Computed properties of BaEuH2Cl2 (Imma)

This crystal was modelled from EuHCl (P4/nmm) by replacing 50% of the Eu by Ba in an ordered pattern.

Method
The geometry is from PBEsol (our DFT code, 420 eV cutoff) under symmetry constraints. Values from the hybrid HSE06 (our DFT code) follow a separate relaxation.

Computing times, on virtual CPUs of a shared AMD EPYC server
Method | k-points | One run
PBEsol (our DFT code) | 5×5×5 | 95 s on 1 CPU
r2SCAN (our DFT code) | 5×5×5 | 79 s on 1 CPU
B3PW91 (VASP) | 3×3×3 | not given
HSE06 (our DFT code) | 3×3×3 | 93 s on 2 CPUs
One run is the wall time to compute the 12-atom cell from scratch, at fixed geometry with those k-points, plus any analysis of its bands, orbitals and charges, which differs between methods. Semilocal runs correct the energies, forces and stresses of HSE06 (our DFT code) for a coarse k-mesh, and a single run's time leaves them out.

PBEsol: Without U the 4f levels lie too near the Fermi level. HSE06: An open 4f shell can settle in one of several states, which need not be the lowest. The HSE06 k-mesh is coarse, which can put its gap about 0.05 eV off. Bulk BaEuH2Cl2 was computed with parallel spins. At its relaxed geometry under PBEsol, the lower of two antiparallel starts ends within 15 meV per magnetic atom, so the true order is left open.

Structure
data_BaEuH2Cl2
_symmetry_space_group_name_H-M 'Imma'
_symmetry_Int_Tables_number 74
_cell_length_a 5.862
_cell_length_b 5.923
_cell_length_c 13.78
_cell_angle_alpha 90
_cell_angle_beta 90
_cell_angle_gamma 90
loop_
_atom_site_label
_atom_site_fract_x
_atom_site_fract_y
_atom_site_fract_z
H1 0.25 0.0233 0.25
Cl1 0 0.25 0.4204
Cl2 0 0.75 0.0745
Ba1 0 0.25 0.6445
Eu1 0 0.25 0.1523

Properties
Method | Band gap (eV) | Formation energy (eV/atom) | Spin moment per atom (μB) | Volume per atom (Å³)
PBEsol | 0.24 | −1.619 | 1.17 | 19.94
HSE06 | 2.73 | −1.695 | 1.17 | 21.42

The PBEsol gap is so narrow that the bands may be crossed or inverted.

Stability
At 0 K, PBEsol finds no imaginary vibration at the zone centre. Its PBEsol energy of mixing from EuHCl and BaHCl in the P4/nmm structure is +25 meV/atom.